Computed properties of SrCaNi4As4 (C2/m)

The starting structure is that of SrNi2As2 (I4/mmm), with 1/2 of the Sr replaced by Ca in one ordered arrangement.

The geometry is from PBEsol (Quantum ESPRESSO, 45 Ry cutoff) under symmetry constraints. Values from the machine-learned potential MACE-MPA-0 follow a separate relaxation.

Computing times, on virtual CPUs of a shared server
Method | k-points | One run
PBEsol (Quantum ESPRESSO) | 8×8×4 | 5.3 min on 8 CPUs
MACE-MPA-0 | n/a | under 1 s on 1 CPU
One run is the wall time to compute the 10-atom cell from scratch, at fixed geometry with those k-points, plus any analysis of its bands, orbitals and charges, which differs between methods.

The density of states is a broadened average over interpolated bands, and can be 20% or more from the value at the Fermi level itself. The properties listed below are for a state with no moment on Ni.

Property | PBEsol | MACE-MPA-0
Formation energy (eV/atom) | −0.680 | −0.664
Volume per atom (Å³) | 16.61 | 17.24
Density of states at E_F (states/eV per atom) | 0.51 | n/a

It has no band gap in PBEsol.

At 0 K, MACE-MPA-0 finds a vibration that is very soft or unstable.

data_SrCaNi4As4
_symmetry_space_group_name_H-M 'C2/m'
_symmetry_Int_Tables_number 12
_cell_length_a 10.764
_cell_length_b 4.085
_cell_length_c 8.169
_cell_angle_alpha 90
_cell_angle_beta 112.38
_cell_angle_gamma 90
loop_
_atom_site_label
_atom_site_fract_x
_atom_site_fract_y
_atom_site_fract_z
Ca1 0 0 0.5
Ni1 0.7506 0 0.1313
Ni2 0.2501 0 0.375
As1 0.6322 0 0.32
As2 0.3645 0 0.182
Sr1 0 0 0